Relaxed structures: InAlS3

In InAlS3, one Al atom in 6 was replaced by Zn, Ge or Hg. All runs used one cell of 30 atoms, in which the atoms and the lattice relaxed.

Zn substituting for Al in InAlS3 (R32), 1 in 6, relaxed in PBEsol (Quantum ESPRESSO):
30
Lattice="-6.3074 0 0 3.1537 -5.4624 0 0 0 17.0014" pbc="T T T"
S 2.132 -3.693 0.006
S -1.021 -1.77 0.006
S -4.264 0 0.006
Al -3.154 -1.821 1.097
In 0 0 1.739
S -2.27 -3.352 2.82
S -4.921 -1.821 2.82
S -2.27 -0.29 2.82
In 0 -3.642 3.9
Al -3.154 -1.821 4.546
S -1.031 -5.412 5.627
S 2.049 -3.649 5.627
S -1.018 -1.864 5.627
Al 0 0 6.764
In 0 -3.642 7.386
S 1.4 -5.446 8.465
S -2.263 -3.951 8.465
S 0.863 -1.527 8.465
In -3.154 -1.821 9.553
Zn 0 0 10.525
S -4.217 -3.519 11.345
S -1.152 -1.892 11.345
S -4.093 -0.051 11.345
Al 0 -3.642 12.455
In -3.154 -1.821 13.056
S 0.889 -5.177 14.189
S -1.774 -3.644 14.189
S 0.885 -2.104 14.189
In 0 0 15.255
Al 0 -3.642 15.89

Ge substituting for Al in InAlS3 (R32), 1 in 6, spin-polarized, relaxed in PBEsol (Quantum ESPRESSO):
30
Lattice="-6.3381 0 0 3.1691 -5.489 0 0 0 16.9698" pbc="T T T"
S -1.117 -5.487 0.02
S 2.141 -3.713 0.02
S -1.024 -1.778 0.02
Al -3.169 -1.83 1.108
In 0 0 1.765
S -2.282 -3.366 2.825
S -4.943 -1.83 2.825
S -2.282 -0.293 2.825
In 0 -3.659 3.884
Al -3.169 -1.83 4.546
S -1.037 -5.435 5.625
S 2.056 -3.67 5.625
S -1.019 -1.874 5.625
Al 0 0 6.751
In 0 -3.659 7.346
S 1.362 -5.488 8.425
S -2.265 -3.925 8.425
S 0.903 -1.565 8.425
In -3.169 -1.83 9.522
Ge 0 0 10.253
S -4.249 -3.504 11.333
S -1.179 -1.927 11.333
S -4.079 -0.058 11.333
Al 0 -3.659 12.47
In -3.169 -1.83 13.098
S 0.9 -5.198 14.173
S -1.783 -3.669 14.173
S 0.883 -2.111 14.173
In 0 0 15.262
Al 0 -3.659 15.887

Hg substituting for Al in InAlS3 (R32), 1 in 6, relaxed in PBEsol (Quantum ESPRESSO):
30
Lattice="-6.3309 0 0 3.1655 -5.4828 0 0 0 17.1571" pbc="T T T"
S -1.112 -5.476 0.018
S 2.133 -3.708 0.018
S -1.021 -1.782 0.018
Al -3.165 -1.828 1.107
In 0 0 1.781
S -2.275 -3.359 2.819
S -4.937 -1.833 2.819
S -2.284 -0.291 2.819
In 0 -3.655 3.903
Al -3.165 -1.828 4.557
S -1.044 -5.434 5.617
S 2.062 -3.67 5.617
S -1.019 -1.862 5.617
Al 0 0 6.786
In 0 -3.655 7.356
S 1.409 -5.43 8.477
S -2.241 -3.988 8.477
S 0.832 -1.548 8.477
In -3.165 -1.828 9.379
Hg 0 0 11.251
S -4.348 -3.354 11.419
S -1.252 -2.089 11.419
S -3.896 -0.04 11.419
Al 0 -3.655 12.682
In -3.165 -1.828 13.198
S 0.913 -5.206 14.347
S -1.799 -3.67 14.347
S 0.887 -2.089 14.347
In 0 0 15.476
Al 0 -3.655 16.058
